Monoclinic Fe2AsPSe2 from first principles

Fe2AsPSe2 was derived from FePSe (P21/c) by replacing 50% of the P by As in an ordered pattern.

Method
The geometry is from HSE06 (VASP, 450 eV cutoff) under symmetry constraints. Values from r2SCAN (VASP) follow a separate relaxation.

Computing times, on virtual CPUs of a shared Intel Xeon server
Method | k-points | One run
HSE06 (VASP) | 3×3×3 | not given
r2SCAN (VASP) | 5×5×5 | not given
mBJ (VASP) | 5×5×5 | not given
TASK (GPAW) | 5×5×5 | 4.9 min on 2 CPUs
SOGGA11-X (VASP) | 3×3×3 | not given
One run is the wall time to compute the 12-atom cell from scratch, at fixed geometry with those k-points, plus any analysis of its bands, orbitals and charges, which differs between methods. Semilocal runs correct the energies, forces and stresses of HSE06 (VASP) for a coarse k-mesh, and a single run's time leaves them out.

The properties listed below are for a state with no moment on Fe. The formation energy's elemental references include orthorhombic P. The HSE06 k-mesh is coarse, which can put its gap about 0.05 eV off.

Structure
The crystal is monoclinic (P21). Its primitive cell in POSCAR format:
Fe2AsPSe2
1.0
-2.2357 0 -5.297
0 5.7651 0
5.8043 0 0.0096
As P Fe Se
2 2 4 4
Direct
0.3559 0.6349 0.121
0.6441 0.1349 0.379
0.6461 0.37 0.8777
0.3539 0.87 0.6223
0.2304 0.503 0.7057
0.7765 0.4986 0.2893
0.7696 0.003 0.7943
0.2235 0.9986 0.2107
0.1617 0.123 0.8158
0.8415 0.8705 0.1837
0.8383 0.623 0.6842
0.1585 0.3705 0.3163

Stability
At 0 K, the machine-learned potential MACE-MPA-0 finds no imaginary vibration at the zone centre. Its HSE06 energy of mixing from FePSe and FeAsSe in the P21/c structure is +12 meV/atom.

Properties
Property | Method and value
Band gap (eV) | HSE06 gives 1.22, r2SCAN gives 0.40
Formation energy (eV/atom) | HSE06 gives −0.049, r2SCAN gives −0.232
Volume per atom (Å³) | HSE06 gives 14.76, r2SCAN gives 15.07
Harmonic-mean electron mass (m_e) | HSE06 gives 3.414, r2SCAN gives 2.019

In HSE06 the gap is indirect; the conduction edge is mainly Fe d. SOGGA11-X typically makes a semiconductor's gap 1.6 eV too wide. The hybrid SOGGA11-X in the program VASP disagrees on the band gap, giving 2.50 eV. PBEsol in the program GPAW disagrees on the formation energy, giving −0.455 eV/atom.